Relaxed structures: CdZn5S3Se3

One point defect at a time was put into CdZn5S3Se3: S vacancy (site 1 of 3); S vacancy (site 2 of 3); Se vacancy. The perfect cell has 24 atoms. Its lattice was held, and the atoms relaxed.

CdZn5S3Se3 (R3), relaxed in HSE06 (our DFT code):
{"group": "R3", "cell": {"a": 6.894, "c": 19.603}, "sites": [["Cd", "3a", 0, 0, 0.5022], ["S", "3a", 0, 0, 0.294], ["S", "3a", 0, 0, 0.6309], ["S", "3a", 0, 0, 0.9566], ["Se", "9b", 0.0209, 0.6845, 0.7892], ["Zn", "3a", 0, 0, 0.1735], ["Zn", "3a", 0, 0, 0.8361], ["Zn", "9b", 0.0043, 0.6678, 0.6631]]}

CdZn5S3Se3 (R3), relaxed in PBEsol (our DFT code):
{"group": "R3", "cell": {"a": 6.805, "c": 19.393}, "sites": [["Cd", "3a", 0, 0, 0.5025], ["S", "3a", 0, 0, 0.2942], ["S", "3a", 0, 0, 0.6313], ["S", "3a", 0, 0, 0.9563], ["Se", "9b", 0.0221, 0.6853, 0.7889], ["Zn", "3a", 0, 0, 0.1742], ["Zn", "3a", 0, 0, 0.8362], ["Zn", "9b", 0.0045, 0.6675, 0.6628]]}

CdZn5S3Se3 (R3), relaxed in SG4 (VASP):
{"group": "R3", "cell": {"a": 6.809, "c": 19.387}, "sites": [["Cd", "3a", 0, 0, 0.4976], ["S", "3a", 0, 0, 0.0437], ["S", "3a", 0, 0, 0.3685], ["S", "3a", 0, 0, 0.7054], ["Se", "9b", 0.0037, 0.6475, 0.5446], ["Zn", "3a", 0, 0, 0.1638], ["Zn", "3a", 0, 0, 0.8253], ["Zn", "9b", 0.0009, 0.6714, 0.004]]}

CdZn5S3Se3 (R3), relaxed in LDA (CP2K):
{"group": "R3", "cell": {"a": 6.745, "c": 19.259}, "sites": [["Cd", "3a", 0, 0, 0.4981], ["S", "3a", 0, 0, 0.0437], ["S", "3a", 0, 0, 0.3686], ["S", "3a", 0, 0, 0.7055], ["Se", "9b", 0.0037, 0.6472, 0.5446], ["Zn", "3a", 0, 0, 0.1636], ["Zn", "3a", 0, 0, 0.8253], ["Zn", "9b", 0.0008, 0.6713, 0.0038]]}

A neutral S vacancy (site 1 of 3) in CdZn5S3Se3 (R3), 24-atom cell, relaxed in HSE06 (our DFT code):
23
Lattice="-3.4472 5.9706 0 3.4472 5.9706 0 0 -3.9804 -13.0686" pbc="T T T"
Zn 1.07 -2.043 -13.036
Se 1.08 2.104 -10.726
Se -2.453 3.744 -10.556
Se 0.798 6.104 -10.605
Cd -0.163 -0.019 -9.882
Zn -0.145 4.018 -9.861
Zn -0.346 7.955 -9.253
S 0.055 3.959 -7.457
S 0.057 0.006 -7.316
Zn 1.661 1.98 -7.146
Zn -1.918 4.471 -6.438
Zn 1.488 5.413 -6.416
Se 1.056 2.01 -4.369
Se -2.172 4.079 -4.087
Se 1.237 5.843 -4.07
Zn 0.091 0.083 -3.227
Cd -0.092 7.968 -3.225
Zn 0.083 3.879 -3.12
S -0.044 0.019 -0.875
S -0.055 3.948 -0.759
S -0.078 7.979 -0.701
Zn 1.113 5.977 -0.104
Zn 1.048 9.996 -0.021

A neutral S vacancy (site 1 of 3) in CdZn5S3Se3 (R3), 24-atom cell, relaxed in PBEsol (our DFT code):
23
Lattice="-3.4025 5.8934 0 3.4025 5.8934 0 0 -3.9289 -12.9289" pbc="T T T"
Zn 1.055 -2.02 -12.885
Se 1.094 2.084 -10.612
Se 0.77 6.044 -10.489
Se -2.427 3.671 -10.431
Cd -0.161 -0.017 -9.788
Zn -0.14 3.965 -9.76
Zn -0.347 7.85 -9.094
S 0.057 3.885 -7.394
S 0.057 0.026 -7.245
Zn 1.633 1.955 -7.038
Zn -1.901 4.406 -6.387
Zn 1.455 5.347 -6.361
Se 1.034 1.989 -4.362
Se -2.139 4.022 -4.051
Se 1.22 5.77 -4.03
Zn 0.097 0.081 -3.205
Cd -0.107 7.866 -3.176
Zn 0.087 3.829 -3.082
S -0.037 0.022 -0.88
S -0.05 3.894 -0.747
S -0.075 7.877 -0.676
Zn 1.109 5.896 -0.109
Zn 1.041 9.874 -0.02

A neutral S vacancy (site 1 of 3) in CdZn5S3Se3 (R3), 24-atom cell, relaxed in r2SCAN (our DFT code):
23
Lattice="-3.4263 5.9345 0 3.4263 5.9345 0 0 -3.9564 -13.0094" pbc="T T T"
Zn 1.062 -2.033 -12.967
Se 1.084 2.101 -10.68
Se 0.773 6.072 -10.557
Se -2.441 3.707 -10.502
Cd -0.169 -0.016 -9.847
Zn -0.148 3.992 -9.818
Zn -0.354 7.905 -9.177
S 0.057 3.926 -7.432
S 0.059 0.011 -7.282
Zn 1.655 1.966 -7.107
Zn -1.902 4.447 -6.414
Zn 1.479 5.373 -6.392
Se 1.045 2.001 -4.367
Se -2.152 4.057 -4.076
Se 1.234 5.804 -4.059
Zn 0.095 0.084 -3.22
Cd -0.096 7.92 -3.202
Zn 0.086 3.856 -3.104
S -0.041 0.022 -0.881
S -0.053 3.924 -0.755
S -0.077 7.932 -0.684
Zn 1.112 5.94 -0.104
Zn 1.042 9.941 -0.018

A neutral S vacancy (site 1 of 3) in CdZn5S3Se3 (R3), 24-atom cell, relaxed in SG4 (VASP):
23
Lattice="-3.4044 5.8966 0 3.4044 5.8966 0 0 -3.9311 -12.9246" pbc="T T T"
Zn 1.055 -2.023 -12.88
Se 1.112 2.087 -10.609
Se 0.77 6.054 -10.486
Se -2.424 3.663 -10.426
Cd -0.154 -0.016 -9.792
Zn -0.134 3.967 -9.765
Zn -0.34 7.854 -9.072
S 0.054 3.878 -7.397
S 0.053 0.031 -7.241
Zn 1.634 1.955 -7.018
Zn -1.905 4.411 -6.391
Zn 1.451 5.341 -6.364
Se 1.025 1.995 -4.371
Se -2.142 4.023 -4.052
Se 1.215 5.774 -4.03
Zn 0.094 0.081 -3.212
Cd -0.118 7.873 -3.17
Zn 0.084 3.834 -3.075
S -0.036 0.023 -0.886
S -0.049 3.896 -0.742
S -0.075 7.882 -0.667
Zn 1.114 5.898 -0.113
Zn 1.042 9.884 -0.02

A neutral S vacancy (site 1 of 3) in CdZn5S3Se3 (R3), 24-atom cell, relaxed in LDA (CP2K):
23
Lattice="-3.3727 5.8418 0 3.3727 5.8418 0 0 -3.8945 -12.8395" pbc="T T T"
Zn 1.046 -2.005 -12.795
Se 1.103 2.069 -10.533
Se -2.406 3.629 -10.357
Se 0.751 5.996 -10.415
Cd -0.163 -0.015 -9.737
Zn -0.139 3.926 -9.689
Zn -0.339 7.783 -8.999
S 0.06 3.842 -7.348
S 0.061 0.035 -7.197
Zn 1.615 1.941 -6.961
Zn -1.903 4.336 -6.362
Zn 1.425 5.331 -6.335
Se 1.022 1.973 -4.337
Se -2.116 3.988 -4.031
Se 1.212 5.717 -4.009
Zn 0.096 0.077 -3.185
Cd -0.099 7.798 -3.162
Zn 0.086 3.799 -3.057
S -0.034 0.021 -0.878
S -0.047 3.86 -0.739
S -0.073 7.806 -0.663
Zn 1.105 5.843 -0.104
Zn 1.034 9.788 -0.019

A neutral S vacancy (site 2 of 3) in CdZn5S3Se3 (R3), 24-atom cell, relaxed in HSE06 (our DFT code):
23
Lattice="-3.4472 5.9706 0 3.4472 5.9706 0 0 -3.9804 -13.0686" pbc="T T T"
Zn -2.26 4.013 -13.056
Zn 1.173 2.093 -13.028
Se 1.056 6.12 -10.699
Se 1.211 2.348 -10.55
Se -2.058 3.988 -10.559
Cd 0.07 0.123 -9.862
Zn 0.029 8.115 -9.758
Zn 0.142 4.285 -9.265
S -0.025 7.918 -7.354
S -0.073 -0.041 -7.302
Zn 0.86 5.453 -7.093
Zn 1.362 1.509 -6.431
Zn -2.838 3.943 -6.407
Se 1.168 5.765 -4.349
Se 0.983 1.958 -4.098
Se -2.251 4.04 -4.073
Zn -0.119 -0.042 -3.192
Cd 0.014 7.816 -3.232
Zn 0.047 4.033 -3.116
S -0.02 0.073 -0.824
S 0.03 4.042 -0.753
S 0.013 8.008 -0.723
Zn -2.311 4.059 -0.081

A neutral S vacancy (site 2 of 3) in CdZn5S3Se3 (R3), 24-atom cell, relaxed in PBEsol (our DFT code):
23
Lattice="-3.4025 5.8934 0 3.4025 5.8934 0 0 -3.9289 -12.9289" pbc="T T T"
Zn 1.156 2.067 -12.882
Zn -2.232 3.957 -12.915
Se 1.024 6.021 -10.584
Se 1.194 2.337 -10.429
Se -2.009 3.923 -10.441
Cd 0.069 0.117 -9.768
Zn 0.033 8.004 -9.644
Zn 0.14 4.227 -9.115
S -0.005 7.795 -7.28
S -0.093 -0.038 -7.232
Zn 0.848 5.385 -7
Zn 1.337 1.509 -6.384
Zn -2.781 3.893 -6.353
Se 1.156 5.684 -4.332
Se 0.952 1.943 -4.065
Se -2.211 3.994 -4.032
Zn -0.119 -0.04 -3.159
Cd 0.007 7.712 -3.211
Zn 0.051 3.992 -3.065
S -0.023 0.073 -0.817
S 0.031 3.992 -0.733
S 0.012 7.903 -0.72
Zn -2.285 4.005 -0.085

A neutral S vacancy (site 2 of 3) in CdZn5S3Se3 (R3), 24-atom cell, relaxed in r2SCAN (our DFT code):
23
Lattice="-3.4263 5.9345 0 3.4263 5.9345 0 0 -3.9564 -13.0094" pbc="T T T"
Zn 1.167 2.085 -12.963
Zn -2.248 3.987 -12.991
Se 1.036 6.082 -10.654
Se 1.214 2.355 -10.5
Se -2.034 3.958 -10.507
Cd 0.071 0.13 -9.828
Zn 0.035 8.068 -9.705
Zn 0.146 4.266 -9.194
S -0.077 -0.043 -7.27
S -0.016 7.86 -7.32
Zn 0.855 5.409 -7.063
Zn 1.354 1.5 -6.409
Zn -2.82 3.916 -6.379
Se 1.162 5.715 -4.346
Se 0.961 1.948 -4.089
Se -2.232 4.019 -4.057
Zn -0.122 -0.043 -3.182
Cd 0.01 7.758 -3.224
Zn 0.047 4.009 -3.092
S -0.022 0.076 -0.826
S 0.03 4.021 -0.744
S 0.011 7.962 -0.717
Zn -2.302 4.038 -0.082

A neutral S vacancy (site 2 of 3) in CdZn5S3Se3 (R3), 24-atom cell, relaxed in SG4 (VASP):
23
Lattice="-3.4044 5.8966 0 3.4044 5.8966 0 0 -3.9311 -12.9246" pbc="T T T"
Zn 1.155 2.067 -12.878
Zn -2.231 3.954 -12.912
Se 1.014 6.016 -10.58
Se 1.193 2.343 -10.424
Se -2.006 3.916 -10.438
Cd 0.066 0.112 -9.774
Zn 0.031 8.004 -9.635
Zn 0.135 4.224 -9.102
S 0.002 7.799 -7.272
S -0.098 -0.029 -7.231
Zn 0.85 5.387 -6.987
Zn 1.337 1.522 -6.389
Zn -2.779 3.905 -6.359
Se 1.162 5.683 -4.337
Se 0.947 1.95 -4.066
Se -2.204 4.003 -4.033
Zn -0.116 -0.04 -3.157
Cd 0.007 7.718 -3.221
Zn 0.055 3.999 -3.052
S -0.024 0.072 -0.815
S 0.031 3.993 -0.724
S 0.011 7.906 -0.723
Zn -2.289 4.005 -0.089

A neutral S vacancy (site 2 of 3) in CdZn5S3Se3 (R3), 24-atom cell, relaxed in LDA (CP2K):
23
Lattice="-3.3727 5.8418 0 3.3727 5.8418 0 0 -3.8945 -12.8395" pbc="T T T"
Zn 1.146 2.048 -12.794
Zn -2.211 3.919 -12.822
Se 1.002 5.954 -10.505
Se 1.188 2.327 -10.356
Se -1.984 3.882 -10.365
Cd 0.069 0.119 -9.717
Zn 0.037 7.929 -9.569
Zn 0.137 4.182 -9.022
S -0.101 -0.039 -7.184
S 0 7.716 -7.228
Zn 0.843 5.344 -6.925
Zn 1.301 1.533 -6.363
Zn -2.715 3.859 -6.33
Se 1.146 5.628 -4.303
Se 0.932 1.93 -4.047
Se -2.187 3.964 -4.012
Cd 0 7.65 -3.208
Zn -0.115 -0.039 -3.137
Zn 0.046 3.953 -3.034
S -0.021 0.07 -0.811
S 0.03 3.955 -0.719
S 0.01 7.832 -0.718
Zn -2.267 3.966 -0.081

A neutral Se vacancy in CdZn5S3Se3 (R3), 24-atom cell, relaxed in HSE06 (our DFT code):
23
Lattice="-3.4472 5.9706 0 3.4472 5.9706 0 0 -3.9804 -13.0686" pbc="T T T"
Se 1.205 2.066 -10.691
Se -2.254 3.832 -10.669
Se 1.012 5.944 -10.613
Cd 0.004 -0.022 -9.727
Zn -0.012 3.929 -9.727
Zn -0.03 7.93 -9.694
S -0.013 3.907 -7.318
S -0.03 7.881 -7.289
S -0.008 -0.077 -7.154
Zn -2.307 3.889 -6.879
Zn 1.125 5.875 -6.451
Zn 1.115 1.942 -6.438
Se 1.145 1.985 -4.006
Se 1.09 5.917 -4.015
Cd 0.489 8.752 -3.417
Zn 0.002 -0.093 -3.204
Zn -0.258 3.924 -3.199
S 0.002 -0.03 -0.833
S -0.042 3.973 -0.79
S 0.006 7.988 -0.822
Zn 1.129 6.003 -0.16
Zn -2.273 7.947 -0.152
Zn 1.112 9.919 -0.033

A neutral Se vacancy in CdZn5S3Se3 (R3), 24-atom cell, relaxed in PBEsol (our DFT code):
23
Lattice="-3.4025 5.8934 0 3.4025 5.8934 0 0 -3.9289 -12.9289" pbc="T T T"
Se 1.19 2.046 -10.593
Se -2.221 3.775 -10.581
Se 0.994 5.866 -10.494
Cd 0.014 -0.027 -9.607
Zn -0.02 3.874 -9.605
Zn -0.032 7.835 -9.578
S -0.02 3.856 -7.23
S -0.041 7.775 -7.205
S -0.017 -0.071 -7.058
Zn -2.289 3.837 -6.763
Zn 1.096 1.922 -6.362
Zn 1.098 5.801 -6.376
Se 1.078 5.87 -3.96
Se 1.13 1.954 -3.948
Cd 0.478 8.688 -3.4
Zn 0.048 -0.188 -3.2
Zn -0.248 3.885 -3.162
S 0.008 -0.036 -0.84
S -0.048 3.924 -0.786
S 0.011 7.892 -0.843
Zn 1.121 5.928 -0.176
Zn -2.243 7.841 -0.173
Zn 1.092 9.795 -0.023

A neutral Se vacancy in CdZn5S3Se3 (R3), 24-atom cell, relaxed in r2SCAN (our DFT code):
23
Lattice="-3.4263 5.9345 0 3.4263 5.9345 0 0 -3.9564 -13.0094" pbc="T T T"
Se 1.202 2.062 -10.653
Se -2.236 3.8 -10.634
Se 0.997 5.908 -10.562
Cd 0.009 -0.023 -9.675
Zn -0.015 3.902 -9.677
Zn -0.032 7.886 -9.646
S -0.018 3.88 -7.282
S -0.036 7.829 -7.254
S -0.012 -0.08 -7.104
Zn -2.299 3.861 -6.844
Zn 1.105 1.93 -6.401
Zn 1.11 5.836 -6.413
Se 1.129 1.965 -3.981
Se 1.082 5.894 -3.991
Cd 0.495 8.763 -3.413
Zn 0.024 -0.152 -3.206
Zn -0.244 3.905 -3.177
S 0.004 -0.033 -0.838
S -0.045 3.95 -0.785
S 0.008 7.945 -0.832
Zn 1.126 5.971 -0.169
Zn -2.257 7.895 -0.162
Zn 1.099 9.862 -0.024

A neutral Se vacancy in CdZn5S3Se3 (R3), 24-atom cell, relaxed in SG4 (VASP):
23
Lattice="-3.4044 5.8966 0 3.4044 5.8966 0 0 -3.9311 -12.9246" pbc="T T T"
Se 1.196 2.054 -10.595
Se -2.219 3.777 -10.582
Se 0.993 5.873 -10.489
Cd 0.019 -0.023 -9.604
Zn -0.018 3.878 -9.599
Zn -0.03 7.846 -9.57
S -0.019 3.864 -7.223
S -0.04 7.785 -7.196
S -0.016 -0.064 -7.049
Zn -2.289 3.848 -6.76
Zn 1.099 1.93 -6.357
Zn 1.099 5.809 -6.369
Se 1.091 5.871 -3.951
Se 1.119 1.961 -3.94
Cd 0.455 8.665 -3.392
Zn 0.085 -0.224 -3.216
Zn -0.272 3.902 -3.162
S 0.008 -0.04 -0.849
S -0.052 3.924 -0.787
S 0.009 7.893 -0.84
Zn 1.154 1.945 -0.183
Zn 1.124 5.926 -0.186
Zn 1.089 9.802 -0.024

A neutral Se vacancy in CdZn5S3Se3 (R3), 24-atom cell, relaxed in LDA (CP2K):
23
Lattice="-3.3727 5.8418 0 3.3727 5.8418 0 0 -3.8945 -12.8395" pbc="T T T"
Se 1.179 2.032 -10.522
Se -2.199 3.734 -10.527
Se 0.978 5.812 -10.418
Cd 0.017 -0.036 -9.546
Zn -0.03 3.837 -9.524
Zn -0.031 7.772 -9.504
S -0.034 3.816 -7.169
S -0.046 7.704 -7.152
S -0.02 -0.081 -7
Zn -2.277 3.793 -6.608
Zn 1.08 1.899 -6.328
Zn 1.082 5.745 -6.344
Se 1.126 1.938 -3.926
Se 1.069 5.827 -3.939
Cd 0.488 8.637 -3.43
Zn 0.044 -0.183 -3.181
Zn -0.224 3.852 -3.136
S 0.018 7.83 -0.86
S 0.011 -0.037 -0.843
S -0.048 3.893 -0.786
Zn 1.112 5.883 -0.177
Zn -2.216 7.773 -0.182
Zn 1.082 9.709 -0.017
